Relaxed structures: Zn2SSe

The S and Se atoms of Zn2SSe were arranged in different patterns on the sites that they share. All patterns used one cell of 16 atoms with 8 of these sites, and the atoms and the lattice relaxed.

Zn2SSe (Pmn21), relaxed in r2SCAN (VASP):
{"group": "Pmn2_1", "cell": {"a": 3.902, "b": 6.763, "c": 12.785}, "sites": [["S", "2a", 0, 0.2462, 0.1843], ["S", "2a", 0, 0.915, 0.4381], ["Se", "2a", 0, 0.2477, 0.6874], ["Se", "2a", 0, 0.5825, 0.9343], ["Zn", "2a", 0, 0.2395, 0.4972], ["Zn", "2a", 0, 0.2404, 0.0006], ["Zn", "2a", 0, 0.5932, 0.7427], ["Zn", "2a", 0, 0.9253, 0.2548]]}

Zn2SSe (Pmn21), relaxed in PBEsol (VASP):
{"group": "Pmn2_1", "cell": {"a": 3.885, "b": 6.731, "c": 12.725}, "sites": [["S", "2a", 0, 0.2462, 0.184], ["S", "2a", 0, 0.9152, 0.4379], ["Se", "2a", 0, 0.2482, 0.6878], ["Se", "2a", 0, 0.5824, 0.9345], ["Zn", "2a", 0, 0.2393, 0.4978], ["Zn", "2a", 0, 0.2397, 0.0001], ["Zn", "2a", 0, 0.5942, 0.7429], ["Zn", "2a", 0, 0.9259, 0.2546]]}

Zn2SSe (Cmc21), relaxed in r2SCAN (VASP):
{"group": "Cmc2_1", "cell": {"a": 3.902, "b": 6.763, "c": 12.804}, "sites": [["S", "4a", 0, 0.3329, 0.5631], ["Se", "4a", 0, 0.0001, 0.815], ["Zn", "4a", 0, 0.0004, 0.0066], ["Zn", "4a", 0, 0.3334, 0.7454]]}

Zn2SSe (Cmc21), relaxed in PBEsol (VASP):
{"group": "Cmc2_1", "cell": {"a": 3.883, "b": 6.724, "c": 12.729}, "sites": [["S", "4a", 0, 0.1666, 0.4371], ["Se", "4a", 0, 0.5, 0.6849], ["Zn", "4a", 0, 0.1666, 0.2547], ["Zn", "4a", 0, 0.5, 0.4931]]}

Zn2SSe (Cm), relaxed in r2SCAN (VASP):
{"group": "Cm", "cell": {"a": 6.763, "b": 3.902, "c": 12.807, "beta": 90.02}, "sites": [["S", "2a", 0.0025, 0.5, 0.6813], ["S", "2a", 0.3358, 0.5, 0.4418], ["Se", "2a", 0.0031, 0.5, 0.19], ["Se", "2a", 0.1699, 0, 0.9303], ["Zn", "2a", 0.0025, 0.5, 0.4988], ["Zn", "2a", 0.0032, 0.5, 0.9993], ["Zn", "2a", 0.1692, 0, 0.7383], ["Zn", "2a", 0.3363, 0.5, 0.2597]]}

Zn2SSe (Cm), relaxed in PBEsol (VASP):
{"group": "Cm", "cell": {"a": 6.727, "b": 3.885, "c": 12.734, "beta": 90.01}, "sites": [["S", "2a", 0.0029, 0.5, 0.3186], ["S", "2a", 0.3363, 0.5, 0.5578], ["Se", "2a", 0.0027, 0.5, 0.81], ["Se", "2a", 0.1695, 0, 0.0699], ["Zn", "2a", 0.0028, 0.5, 0.0008], ["Zn", "2a", 0.0029, 0.5, 0.5012], ["Zn", "2a", 0.1695, 0, 0.2622], ["Zn", "2a", 0.3359, 0.5, 0.7401]]}
